Relaxed structures: W2MoSi6

One point defect at a time was put into W2MoSi6: Si vacancy (next to 2 Mo, 5 Si and 3 W); Si vacancy (next to 3 Mo, 5 Si and 2 W); Si vacancy (next to 5 Si and 5 W). The perfect cell has 27 atoms. Its lattice was held, and the atoms relaxed.

A neutral Si vacancy (next to 2 Mo, 5 Si and 3 W) in W2MoSi6 (C2/m), 27-atom cell, relaxed in r2SCAN:
26
Lattice="1.6054 -3.9044 -4.8088 -1.6054 3.9044 -4.8088 9.634 0.0001 0" pbc="T T T"
Si 3.231 -1.295 -8.016
Si 0.01 1.302 -8.002
Si 6.396 1.283 -7.957
Mo 4.775 -0.03 -6.453
Si 4.836 -2.589 -6.413
W 1.598 -0.003 -6.414
W 8.064 -0.015 -6.439
Si 7.969 2.581 -6.37
Si 4.872 2.589 -6.345
Mo 6.4 -3.883 -4.809
W 9.644 -3.84 -4.809
Si 3.228 -1.282 -4.809
Si 9.624 -1.314 -4.809
Si 6.42 -1.183 -4.809
Si -0.056 1.286 -4.809
Si 3.278 1.288 -4.809
W -0.003 3.9 -4.809
Si 4.872 2.589 -3.272
Si 4.836 -2.589 -3.205
W 1.598 -0.003 -3.204
Mo 4.775 -0.03 -3.165
W 8.064 -0.015 -3.179
Si 7.969 2.581 -3.248
Si 6.396 1.283 -1.661
Si 3.231 -1.295 -1.601
Si 0.01 1.302 -1.616

A neutral Si vacancy (next to 2 Mo, 5 Si and 3 W) in W2MoSi6 (C2/m), 27-atom cell, relaxed in PBEsol:
26
Lattice="1.6 -3.9088 -4.795 -1.6 3.9088 -4.795 9.6009 -0.0001 0" pbc="T T T"
Si 3.221 -1.297 -7.994
Si 0.009 1.306 -7.977
Si 6.371 1.285 -7.941
Si 4.825 -2.589 -6.394
W 1.593 -0.002 -6.396
Mo 4.763 -0.029 -6.433
W 8.033 -0.014 -6.418
Si 4.864 2.583 -6.319
Si 7.928 2.576 -6.341
Mo 6.381 -3.889 -4.795
W 9.61 -3.842 -4.795
Si 3.219 -1.286 -4.795
Si 9.589 -1.313 -4.795
Si 6.396 -1.179 -4.795
Si -0.05 1.291 -4.795
Si 3.262 1.288 -4.795
W -0.001 3.906 -4.795
Si 4.864 2.583 -3.271
Si 4.825 -2.589 -3.196
W 1.593 -0.002 -3.194
Mo 4.763 -0.029 -3.157
W 8.033 -0.014 -3.172
Si 7.928 2.576 -3.249
Si 3.221 -1.297 -1.596
Si 0.009 1.306 -1.613
Si 6.371 1.285 -1.649

A neutral Si vacancy (next to 3 Mo, 5 Si and 2 W) in W2MoSi6 (C2/m), 27-atom cell, relaxed in r2SCAN:
26
Lattice="1.6054 -3.9044 -4.8088 -1.6054 3.9044 -4.8088 9.634 0.0001 0" pbc="T T T"
Si 3.219 -1.299 -8.002
Si 6.426 -1.285 -7.957
W 8.064 0.028 -6.45
Si 1.605 -2.604 -6.409
Si 4.884 -2.588 -6.372
Si 7.959 -2.589 -6.355
W 1.605 0.001 -6.415
Mo 4.779 0.02 -6.445
Si 8.014 2.588 -6.411
W 3.205 -3.903 -4.809
Si 3.287 -1.282 -4.809
Si 9.568 -1.291 -4.809
Si 6.405 1.187 -4.809
Si 0.003 1.288 -4.809
Si 3.231 1.309 -4.809
Mo 3.205 3.838 -4.809
W 6.439 3.888 -4.809
Si 7.959 -2.589 -3.263
Si 1.605 -2.604 -3.209
Si 4.884 -2.588 -3.245
W 1.605 0.001 -3.203
Mo 4.779 0.02 -3.173
W 8.064 0.028 -3.168
Si 8.014 2.588 -3.207
Si 6.426 -1.285 -1.661
Si 3.219 -1.299 -1.615

A neutral Si vacancy (next to 3 Mo, 5 Si and 2 W) in W2MoSi6 (C2/m), 27-atom cell, relaxed in PBEsol:
26
Lattice="1.6 -3.9088 -4.795 -1.6 3.9088 -4.795 9.6009 -0.0001 0" pbc="T T T"
Si 3.211 -1.303 -7.977
Si 6.404 -1.289 -7.941
Si 1.6 -2.605 -6.39
W 1.6 0 -6.398
Mo 4.765 0.018 -6.424
W 8.032 0.027 -6.43
Si 7.982 2.587 -6.393
Si 4.885 -2.582 -6.338
Si 7.917 -2.584 -6.323
Si 3.272 -1.285 -4.795
Si 9.541 -1.292 -4.795
Si 6.38 1.182 -4.795
Si 0.003 1.293 -4.795
Si 3.223 1.306 -4.795
Mo 3.195 3.837 -4.795
W 6.414 3.892 -4.795
Si 4.885 -2.582 -3.252
Si 7.917 -2.584 -3.267
Si 1.6 -2.605 -3.2
W 1.6 0 -3.192
Mo 4.765 0.018 -3.165
W 8.032 0.027 -3.16
Si 7.982 2.587 -3.197
Si 3.211 -1.303 -1.613
Si 6.404 -1.289 -1.648
W 1.595 0.001 0

A neutral Si vacancy (next to 5 Si and 5 W) in W2MoSi6 (C2/m), 27-atom cell, relaxed in r2SCAN:
26
Lattice="1.6054 -3.9044 -4.8088 -1.6054 3.9044 -4.8088 9.634 0.0001 0" pbc="T T T"
Si 6.421 -1.296 -8.018
Si -0.011 1.288 -7.954
Si 3.225 1.297 -8.003
W 7.995 -0.028 -6.451
Si 8.029 -2.59 -6.411
W 1.636 -0.019 -6.44
Mo 4.814 -0.001 -6.414
Si 1.556 2.587 -6.367
Si 8.081 2.586 -6.355
W 9.623 -3.885 -4.809
W 3.213 -3.84 -4.809
Si 3.217 -1.311 -4.809
Si 6.419 -1.285 -4.809
Si 9.635 -1.183 -4.809
Si 3.155 1.283 -4.809
Si 6.476 1.288 -4.809
Mo 3.218 3.901 -4.809
Si 1.556 2.587 -3.25
Si 8.081 2.586 -3.263
Si 8.029 -2.59 -3.207
W 1.636 -0.019 -3.177
Mo 4.814 -0.001 -3.204
W 7.995 -0.028 -3.166
Si -0.011 1.288 -1.663
Si 6.421 -1.296 -1.6
Si 3.225 1.297 -1.615

A neutral Si vacancy (next to 5 Si and 5 W) in W2MoSi6 (C2/m), 27-atom cell, relaxed in PBEsol:
26
Lattice="1.6 -3.9088 -4.795 -1.6 3.9088 -4.795 9.6009 -0.0001 0" pbc="T T T"
Si 6.398 -1.299 -7.995
Si 3.213 1.301 -7.977
Si -0.012 1.292 -7.939
Si 8.004 -2.591 -6.393
W 1.628 -0.017 -6.419
Mo 4.797 -0.001 -6.396
W 7.971 -0.027 -6.432
Si 1.539 2.583 -6.338
Si 8.064 2.58 -6.326
W 9.59 -3.89 -4.795
W 3.203 -3.842 -4.795
Si 3.206 -1.309 -4.795
Si 6.396 -1.289 -4.795
Si 9.603 -1.182 -4.795
Si 3.151 1.287 -4.795
Si 6.446 1.288 -4.795
Mo 3.206 3.907 -4.795
Si 1.539 2.583 -3.252
Si 8.064 2.58 -3.264
Si 8.004 -2.591 -3.197
W 1.628 -0.017 -3.17
Mo 4.797 -0.001 -3.194
W 7.971 -0.027 -3.158
Si -0.012 1.292 -1.651
Si 6.398 -1.299 -1.595
Si 3.213 1.301 -1.613
